Relaxed structures: Sc2O3

Films of Sc2O3 with (11-20) faces were cut to different thicknesses. Each has the bulk's composition, and bare surfaces. The in-plane lattice was held at the bulk's, and all atoms relaxed.

The (11-20) surface of Sc2O3 (R-3), 5.4 Å film, relaxed in PBEsol (VASP):
20
Lattice="7.8943 0.0007 0 -0.5861 5.7557 0 0 0 17.8541" pbc="T T F"
O 0.006 4.62 6.941
O 5.78 2.975 7
O 3.546 0.522 7.487
Sc 5.891 4.948 7.454
Sc 1.593 0.392 7.722
Sc 3.999 2.444 7.735
O 7.371 0.921 8.138
O 1.834 2.56 8.084
Sc -0.238 2.941 8.104
O 4.259 4.354 8.587
O 6.703 4.281 9.267
O 4.177 1.958 9.716
O 1.82 0.318 9.77
Sc 3.306 5.693 9.75
Sc 7.55 0.435 10.119
Sc 2.061 2.486 10.132
O 0.108 2.357 10.367
Sc 5.072 3.687 10.4
O 3.062 4.014 10.913
O 5.182 5.66 10.854

The (11-20) surface of Sc2O3 (R-3), 8.1 Å film, relaxed in PBEsol (VASP):
30
Lattice="7.8943 0.0007 0 -0.5861 5.7557 0 0 0 20.5396" pbc="T T F"
O 3.39 0.816 6.809
O -0.084 4.675 6.881
O 5.687 3.096 6.963
Sc 1.667 0.381 7.598
Sc 3.847 2.531 7.554
Sc 5.819 5.038 7.59
Sc 7.582 2.899 7.788
O 1.736 2.536 8.153
O 7.425 0.888 8.363
O 4.21 4.553 8.721
O 6.828 3.963 9.326
O 4.199 1.9 9.447
O 1.978 0.136 9.568
Sc 2.179 2.287 10.19
Sc 0 0 10.27
Sc 3.947 0 10.27
Sc 5.13 3.47 10.35
O 5.331 5.62 10.972
O 3.109 3.856 11.093
O 0.48 1.794 11.214
O 3.098 1.204 11.818
O -0.117 4.868 12.176
O 5.572 3.22 12.387
Sc -0.274 2.857 12.751
Sc 1.489 0.718 12.949
Sc 5.642 5.375 12.941
Sc 3.461 3.225 12.986
O 1.621 2.66 13.577
O 7.392 1.082 13.658
O 3.918 4.94 13.731

The (11-20) surface of Sc2O3 (R-3), 10.7 Å film, relaxed in PBEsol (VASP):
40
Lattice="7.8943 0.0007 0 -0.5861 5.7557 0 0 0 23.225" pbc="T T F"
O 3.347 0.836 6.79
O -0.088 4.692 6.846
O 5.681 3.09 6.972
Sc 1.653 0.384 7.614
Sc 3.838 2.523 7.57
Sc 5.829 5.039 7.578
Sc -0.296 2.919 7.766
O 1.735 2.549 8.2
O 7.423 0.911 8.346
O 4.193 4.54 8.7
O 6.842 4.012 9.272
O 4.193 1.846 9.458
O 1.978 0.142 9.591
Sc 2.165 2.265 10.227
Sc 7.869 0.063 10.272
Sc 5.17 3.433 10.282
Sc 3.363 5.678 10.262
O 5.334 5.558 10.995
O 3.173 3.777 11.144
O 0.508 1.79 11.315
O 3.146 1.088 11.91
O -0.105 4.857 12.081
O 5.629 3.077 12.23
Sc 5.793 5.202 12.943
Sc 1.489 0.613 12.998
Sc 3.679 2.816 12.953
Sc -0.295 2.955 12.963
O 1.677 2.736 13.634
O 7.355 1.032 13.767
O 4.12 4.623 13.953
O 6.769 4.095 14.525
O 4.126 1.968 14.879
O 1.919 0.329 15.025
Sc 3.364 5.715 15.459
Sc 2.001 2.494 15.611
Sc 5.134 3.596 15.647
Sc 7.711 0.356 15.655
O 5.281 5.545 16.253
O 0.307 2.042 16.435
O 3.156 3.942 16.379
